NiCuAl3 (R3m)

The starting structure is that of Al (Fm-3m), with 1/5 of the Al replaced by Ni and 1/5 of the Al replaced by Cu in one ordered arrangement.

How was it computed?
Our DFT code relaxed the cell in r2SCAN, with our DFT code's soft PAW datasets, plane waves to 500 eV, Gaussian smearing of 0.1 eV. That geometry also served for the hybrid HSE06 (our DFT code). A copy was also relaxed with PBEsol (our DFT code) and the machine-learned potential SevenNet-0.

Computing times, on virtual CPUs of a shared AMD EPYC server
Method | k-points | One run
r2SCAN (our DFT code) | 16×16×16 | 2.3 min on 1 CPU
r2SCAN (VASP) | 16×16×16 | not given
PBEsol (our DFT code) | 16×16×16 | 94 s on 1 CPU
mBEEF (VASP) | 16×16×16 | not given
r2SCAN+rVV10 (our DFT code) | 16×16×16 | 99 s on 1 CPU
HSE06 (our DFT code) | 15×15×15 | 1.7 min on 16 CPUs
HISS (our DFT code) | 15×15×15 | 69 s on 16 CPUs
SevenNet-0 | n/a | under 1 s on 1 CPU
One run is the wall time to compute the 5-atom cell from scratch, at fixed geometry with those k-points, plus any analysis of its bands, orbitals and charges, which differs between methods.

The properties listed below are for a state with no moment on Ni. HSE06 tends to make a metal's bands too wide and its moments too large, so a GGA is often nearer to measurement. The density of states is a broadened average over interpolated bands, and can be 20% or more from the value at the Fermi level itself.

Where are the atoms?
The crystal is trigonal (R3m). Its primitive cell in POSCAR format:
NiCuAl3
1.0
-2.7602 0 0
-1.3801 -2.3904 0
1.3801 0.7968 10.1539
Al Ni Cu
3 1 1
Direct
0.3967 0.3967 0.1901
0.1972 0.1972 0.5915
0.607 0.607 0.821
0.0015 0.0015 0.0044
0.7977 0.7977 0.393

What is known of its stability?
At 0 K, PBEsol finds no imaginary vibration at the zone centre.

What does the calculation predict?
Property | r2SCAN | HSE06 | PBEsol | SevenNet-0
Formation energy (eV/atom) | −0.226 | n/a | −0.227 | −0.254
Volume per atom (Å³) | 13.40 | n/a | 13.42 | 13.90
Bulk modulus (GPa) | n/a | n/a | 122 | 116
Density of states at E_F (states/eV per atom) | 0.37 | 0.29 | 0.39 | n/a
Shear modulus (GPa) | n/a | n/a | 58 | 28
Debye temperature from elasticity (K) | n/a | n/a | 475 | 337
Highest phonon at Γ (cm⁻¹) | n/a | n/a | 352 | 372

It has no band gap in r2SCAN. It has none in HSE06 or HISS either.